Tetragonal InSn3 from first principles

This crystal was built from In (I4/mmm) by replacing 75% of the In by Sn in an ordered pattern.

The geometry is from PBE (VASP, 450 eV cutoff) under symmetry constraints. Values from the machine-learned potential MACE-MPA-0 follow a separate relaxation.

Computing times, on virtual CPUs of a shared server
Method | k-points | One run
PBE (VASP) | 8×8×8 | not given
r2SCAN (GPAW) | 8×8×8 | 9.4 min on 2 CPUs
MACE-MPA-0 | n/a | under 1 s on 1 CPU
One run is the wall time to compute the 4-atom cell from scratch, at fixed geometry with those k-points, plus any analysis of its bands, orbitals and charges, which differs between methods.

PBE: This metal's shear constants change too much with the k-mesh or smearing to give. The plasma energy is the unscreened one, from the bands' slopes on the Fermi surface, which was sampled on a fine grid of its own, and not on the k-mesh. It is not the plasmon's energy, which is shifted by transitions between bands. Among metals that have been measured, Drude fits to optical data mostly come within 10% of such values for simple and noble metals. They are up to about 40% lower for transition metals and their compounds, and lower still for strongly correlated ones. The mean over directions is a root mean square. The product ρλ of resistivity and mean free path follows from the Fermi surface alone, which was sampled on a fine grid of its own, and not on the k-mesh. It assumes one mean free path λ for all electrons, and gives neither ρ nor λ by itself. The smaller it is, the less resistivity a thin film's or wire's surfaces add. As a guide to real films it is rough: among metals that have been measured, fits to resistivity against thickness match it for some, and are larger for most, at times tenfold. The mean over directions is a harmonic one.

Property | Method and value
Formation energy (eV/atom) | PBE gives 0.038, MACE-MPA-0 gives 0.031
Volume per atom (Å³) | PBE gives 27.87, MACE-MPA-0 gives 27.52
Drude plasma energy (mean over directions), in eV | PBE gives 9.34
Resistivity times mean free path, ρλ (mean over directions), in 10⁻¹⁶ Ω m² | PBE gives 7.83

It has no band gap in PBE, and the states at the Fermi level are mainly Sn p.

At 0 K, PBE finds no imaginary vibration at the zone centre. In PBE it is unstable against its elements.

The crystal is tetragonal (I4/mmm). Its primitive cell in fractional coordinates:
a, b, c = 4.995, 4.995, 5.696 Å; α, β, γ = 116.01°, 116.01°, 90°
Sn 0 0 0
Sn 0.25 0.75 0.5
Sn 0.75 0.25 0.5
In 0.5 0.5 0